Crystal record: Ag4CuNiGe2 (Pmm2)

This crystal was modelled from Ag4CuNiSn2 (Pmm2; itself made from Ag3Sn by substitution) by replacing Sn by Ge.

PBE: plane-wave DFT, gave the structure
MACE-MPA-0: machine-learned potential, relaxed for itself

Computing times, on virtual CPUs of a shared Intel Xeon (Granite Rapids) server
Method | k-points | One run
PBE | 9×7×8 | 2.6 min on 2 CPUs
MACE-MPA-0 | n/a | under 1 s on 1 CPU
One run is the wall time to compute the 8-atom cell from scratch, at fixed geometry with those k-points, plus any analysis of its bands, orbitals and charges, which differs between methods.

A machine-learned potential finds that this structure, once disturbed, distorts and gains at least 61 meV per atom. The density of states is a broadened average over interpolated bands, and can be 20% or more from the value at the Fermi level itself. The properties listed below are for a state with no moment on Ni.

The crystal is orthorhombic (Pmm2). Its primitive cell in JSON:
{"lattice_angstrom": [[4.4279, 0.0, 0.0], [0.0, 5.6128, 0.0], [0.0, 0.0, 5.178]], "species": ["Ni", "Cu", "Ag", "Ag", "Ag", "Ag", "Ge", "Ge"], "fractional": [[0.5, 0.0, 0.6283], [0.0, 0.5, 0.347], [0.0, 0.2506, 0.8363], [0.5, 0.2482, 0.1638], [0.0, 0.7494, 0.8363], [0.5, 0.7518, 0.1638], [0.0, 0.0, 0.3793], [0.5, 0.5, 0.6452]]}

Property | PBE | MACE-MPA-0
Formation energy (eV/atom) | 0.116 | 0.114
Volume per atom (Å³) | 16.09 | 16.10
Density of states at E_F (states/eV per atom) | 0.36 | n/a

It has no band gap in PBE, and the states at the Fermi level are mainly Ge p and Ni d.

At 0 K, MACE-MPA-0 finds it unstable against strain. In PBE it is unstable against its elements.